Cubic BaSrMgReO6 from first principles

This crystal was modelled from Ba2MgWO6 (Fm-3m) by replacing 50% of the Ba by Sr in an ordered pattern, then replacing W by Re.

Method
Structure relaxed by PBE in the program VASP. Also run on that structure: LDA (Quantum ESPRESSO). Relaxed separately: the machine-learned potential PET-OMat-S.

Computing times, on virtual CPUs of a shared server
Method | k-points | One run
PBE (VASP) | 7×7×7 | not given
LDA (Quantum ESPRESSO) | 7×7×7 | 3.4 min on 6 CPUs
LAK (VASP) | 7×7×7 | not given
PET-OMat-S | n/a | under 1 s on 1 CPU
One run is the wall time to compute the 10-atom cell from scratch, at fixed geometry with those k-points, plus any analysis of its bands, orbitals and charges, which differs between methods.

The density of states is a broadened average over interpolated bands, and can be 20% or more from the value at the Fermi level itself. PBE often misses the gap of magnetic compounds like this one. Bulk BaSrMgReO6 was computed with parallel spins. At its relaxed geometry under PBE, one antiparallel start ends about 30 meV per magnetic atom higher, and no other order was tried.

Structure
Cubic, F-43m (No. 216), with a = 8.080 Å
O 24f (0, 0, 0.241)
Mg 4b (0, 0, 1/2)
Sr 4d (1/4, 1/4, 3/4)
Ba 4c (1/4, 1/4, 1/4)
Re 4a (0, 0, 0)

Stability
At 0 K, PET-OMat-S finds no imaginary vibration in a supercell of 80 atoms.

Properties
Property | Method and value
Formation energy (eV/atom) | PBE gives −2.435
Spin moment per atom (μB) | PBE gives 0.10, LDA gives 0.00
Volume per atom (Å³) | PBE gives 13.19, PET-OMat-S gives 13.20
Bulk modulus (GPa) | PET-OMat-S gives 128
Density of states at E_F (states/eV per atom) | PBE gives 0.39, LDA gives 0.50

It has no band gap in PBE, and the states at the Fermi level are mainly Re d and O p.